Relaxed structures: C5H13O3P

Hydrostatic pressure was applied to C5H13O3P. The atoms and the lattice relaxed at each pressure.

C5H13O3P (P21/c), relaxed in r2SCAN+D3(BJ) (our DFT code):
{"group": "P2_1/c", "cell": {"a": 6.839, "b": 10.281, "c": 11.571, "beta": 109.02}, "sites": [["C", "4e", 0.0033, 0.5424, 0.3352], ["C", "4e", 0.1116, 0.6729, 0.0564], ["C", "4e", 0.3142, 0.2142, 0.3215], ["C", "4e", 0.3586, 0.568, 0.8449], ["C", "4e", 0.4009, 0.0647, 0.131], ["H", "4e", 0.024, 0.0538, 0.8771], ["H", "4e", 0.0596, 0.6167, 0.4057], ["H", "4e", 0.0826, 0.5489, 0.2673], ["H", "4e", 0.1071, 0.0718, 0.5584], ["H", "4e", 0.2402, 0.2086, 0.7577], ["H", "4e", 0.2481, 0.2103, 0.3954], ["H", "4e", 0.284, 0.564, 0.9149], ["H", "4e", 0.3194, 0.6583, 0.793], ["H", "4e", 0.3427, 0.1456, 0.0684], ["H", "4e", 0.3729, 0.5273, 0.5817], ["H", "4e", 0.435, 0.5775, 0.3193], ["H", "4e", 0.4748, 0.0584, 0.613], ["H", "4e", 0.481, 0.2312, 0.3581], ["O", "4e", 0.069, 0.1662, 0.5383], ["O", "4e", 0.1819, 0.7167, 0.5887], ["O", "4e", 0.1935, 0.5662, 0.1039], ["P", "4e", 0.2669, 0.0635, 0.2402]]}

C5H13O3P (P21/c), relaxed in rVV10 (our DFT code):
{"group": "P2_1/c", "cell": {"a": 6.856, "b": 10.333, "c": 11.588, "beta": 108.77}, "sites": [["C", "4e", 0.0069, 0.5435, 0.3356], ["C", "4e", 0.1137, 0.6743, 0.0578], ["C", "4e", 0.3111, 0.2181, 0.3205], ["C", "4e", 0.3575, 0.5659, 0.8453], ["C", "4e", 0.4004, 0.067, 0.1296], ["H", "4e", 0.0268, 0.0535, 0.8765], ["H", "4e", 0.0636, 0.6169, 0.4072], ["H", "4e", 0.0867, 0.5506, 0.2673], ["H", "4e", 0.1084, 0.0732, 0.5577], ["H", "4e", 0.2353, 0.2053, 0.7561], ["H", "4e", 0.2462, 0.2144, 0.3956], ["H", "4e", 0.2822, 0.5618, 0.9157], ["H", "4e", 0.3185, 0.6564, 0.7933], ["H", "4e", 0.3427, 0.1479, 0.0666], ["H", "4e", 0.3719, 0.5255, 0.5806], ["H", "4e", 0.4351, 0.5794, 0.3205], ["H", "4e", 0.4755, 0.056, 0.6127], ["H", "4e", 0.4783, 0.2357, 0.3558], ["O", "4e", 0.0704, 0.1678, 0.5368], ["O", "4e", 0.1846, 0.7147, 0.5899], ["O", "4e", 0.1966, 0.5669, 0.1047], ["P", "4e", 0.2648, 0.0659, 0.2398]]}

C5H13O3P (P21/c), relaxed in HSE06+D3 (VASP):
{"group": "P2_1/c", "cell": {"a": 6.89, "b": 10.303, "c": 11.599, "beta": 108.92}, "sites": [["C", "4e", 0.0002, 0.0421, 0.1661], ["C", "4e", 0.1112, 0.6716, 0.0549], ["C", "4e", 0.3137, 0.2137, 0.3215], ["C", "4e", 0.3601, 0.5679, 0.8436], ["C", "4e", 0.4003, 0.0657, 0.1317], ["H", "4e", 0.0198, 0.0537, 0.8761], ["H", "4e", 0.0564, 0.6164, 0.404], ["H", "4e", 0.0786, 0.5478, 0.2662], ["H", "4e", 0.1076, 0.0708, 0.5588], ["H", "4e", 0.2405, 0.2092, 0.7579], ["H", "4e", 0.2477, 0.2099, 0.3951], ["H", "4e", 0.287, 0.5652, 0.914], ["H", "4e", 0.3214, 0.6577, 0.7913], ["H", "4e", 0.343, 0.1466, 0.0694], ["H", "4e", 0.3722, 0.5261, 0.5823], ["H", "4e", 0.4366, 0.578, 0.319], ["H", "4e", 0.4745, 0.058, 0.6151], ["H", "4e", 0.4791, 0.2308, 0.3581], ["O", "4e", 0.0681, 0.1647, 0.5379], ["O", "4e", 0.1828, 0.7184, 0.586], ["O", "4e", 0.1916, 0.5653, 0.1032], ["P", "4e", 0.2677, 0.0637, 0.2406]]}

C5H13O3P (P21/c), at 1 GPa, relaxed in r2SCAN+D3(BJ) (our DFT code):
{"group": "P2_1/c", "cell": {"a": 6.71, "b": 10.117, "c": 11.194, "beta": 108.18}, "sites": [["C", "4e", 0.0014, 0.5315, 0.3332], ["C", "4e", 0.1181, 0.6751, 0.0484], ["C", "4e", 0.3114, 0.2069, 0.3278], ["C", "4e", 0.3717, 0.5794, 0.8442], ["C", "4e", 0.4065, 0.0669, 0.1263], ["H", "4e", 0.0209, 0.0649, 0.8786], ["H", "4e", 0.063, 0.6083, 0.4036], ["H", "4e", 0.0794, 0.5348, 0.2611], ["H", "4e", 0.1043, 0.0707, 0.5647], ["H", "4e", 0.2293, 0.2149, 0.7648], ["H", "4e", 0.2462, 0.1969, 0.4052], ["H", "4e", 0.3088, 0.5739, 0.9227], ["H", "4e", 0.3225, 0.6703, 0.7911], ["H", "4e", 0.3423, 0.1497, 0.064], ["H", "4e", 0.3838, 0.525, 0.5734], ["H", "4e", 0.4279, 0.5834, 0.324], ["H", "4e", 0.4584, 0.0725, 0.6206], ["H", "4e", 0.4789, 0.2293, 0.3638], ["O", "4e", 0.0622, 0.167, 0.5491], ["O", "4e", 0.1949, 0.7133, 0.5762], ["O", "4e", 0.1949, 0.5682, 0.1032], ["P", "4e", 0.2718, 0.0562, 0.2406]]}

C5H13O3P (P21/c), at 1 GPa, relaxed in HSE06+D3 (VASP):
{"group": "P2_1/c", "cell": {"a": 6.755, "b": 10.153, "c": 11.222, "beta": 108.13}, "sites": [["C", "4e", 0.0014, 0.0307, 0.1674], ["C", "4e", 0.1172, 0.6737, 0.0471], ["C", "4e", 0.3112, 0.2057, 0.3276], ["C", "4e", 0.372, 0.5793, 0.8432], ["C", "4e", 0.4054, 0.0665, 0.1271], ["H", "4e", 0.0167, 0.0655, 0.8777], ["H", "4e", 0.0603, 0.6071, 0.4029], ["H", "4e", 0.0767, 0.5335, 0.2609], ["H", "4e", 0.1053, 0.0694, 0.565], ["H", "4e", 0.2296, 0.2164, 0.7646], ["H", "4e", 0.2469, 0.1961, 0.405], ["H", "4e", 0.3113, 0.5746, 0.9222], ["H", "4e", 0.3226, 0.6697, 0.79], ["H", "4e", 0.3422, 0.149, 0.0649], ["H", "4e", 0.3825, 0.5254, 0.5746], ["H", "4e", 0.43, 0.5824, 0.3234], ["H", "4e", 0.4591, 0.0724, 0.6228], ["H", "4e", 0.4776, 0.228, 0.3634], ["O", "4e", 0.062, 0.1653, 0.5487], ["O", "4e", 0.1929, 0.5674, 0.1028], ["O", "4e", 0.1953, 0.7154, 0.5736], ["P", "4e", 0.272, 0.0559, 0.2409]]}

C5H13O3P (P21/c), at 2 GPa, relaxed in r2SCAN+D3(BJ) (our DFT code):
{"group": "P2_1/c", "cell": {"a": 6.364, "b": 9.922, "c": 10.979, "beta": 106.68}, "sites": [["C", "4e", 0.0133, 0.504, 0.3408], ["C", "4e", 0.1487, 0.6733, 0.0315], ["C", "4e", 0.2776, 0.1798, 0.3367], ["C", "4e", 0.3895, 0.6075, 0.827], ["C", "4e", 0.408, 0.0752, 0.1219], ["H", "4e", 0.0228, 0.0876, 0.8964], ["H", "4e", 0.0841, 0.5885, 0.403], ["H", "4e", 0.0951, 0.0682, 0.5734], ["H", "4e", 0.098, 0.008, 0.7683], ["H", "4e", 0.1709, 0.2436, 0.7799], ["H", "4e", 0.2164, 0.1508, 0.4158], ["H", "4e", 0.2766, 0.6917, 0.8011], ["H", "4e", 0.3312, 0.1613, 0.0651], ["H", "4e", 0.3984, 0.5135, 0.5627], ["H", "4e", 0.4225, 0.5982, 0.3275], ["H", "4e", 0.4243, 0.5866, 0.9279], ["H", "4e", 0.4452, 0.2179, 0.3723], ["H", "4e", 0.4586, 0.1321, 0.6941], ["O", "4e", 0.0342, 0.1635, 0.5688], ["O", "4e", 0.2128, 0.5682, 0.0976], ["O", "4e", 0.24, 0.715, 0.5501], ["P", "4e", 0.2676, 0.0376, 0.2365]]}

C5H13O3P (P21/c), at 2 GPa, relaxed in rVV10 (our DFT code):
{"group": "P2_1/c", "cell": {"a": 6.455, "b": 10.01, "c": 11.021, "beta": 106.62}, "sites": [["C", "4e", 0.0115, 0.512, 0.3354], ["C", "4e", 0.1401, 0.6763, 0.0356], ["C", "4e", 0.289, 0.1904, 0.3356], ["C", "4e", 0.3872, 0.6005, 0.833], ["C", "4e", 0.4077, 0.0746, 0.1207], ["H", "4e", 0.0253, 0.0824, 0.8871], ["H", "4e", 0.0796, 0.5936, 0.4016], ["H", "4e", 0.0939, 0.5069, 0.2612], ["H", "4e", 0.0982, 0.0689, 0.5717], ["H", "4e", 0.1818, 0.2343, 0.7777], ["H", "4e", 0.2342, 0.1662, 0.4184], ["H", "4e", 0.2877, 0.6879, 0.7958], ["H", "4e", 0.3319, 0.1601, 0.0629], ["H", "4e", 0.3926, 0.583, 0.9319], ["H", "4e", 0.3938, 0.5152, 0.5625], ["H", "4e", 0.4228, 0.5966, 0.3306], ["H", "4e", 0.4486, 0.1162, 0.6727], ["H", "4e", 0.4563, 0.2273, 0.3664], ["O", "4e", 0.0436, 0.1656, 0.565], ["O", "4e", 0.2099, 0.5704, 0.0997], ["O", "4e", 0.2258, 0.7104, 0.5558], ["P", "4e", 0.27, 0.0436, 0.2387]]}
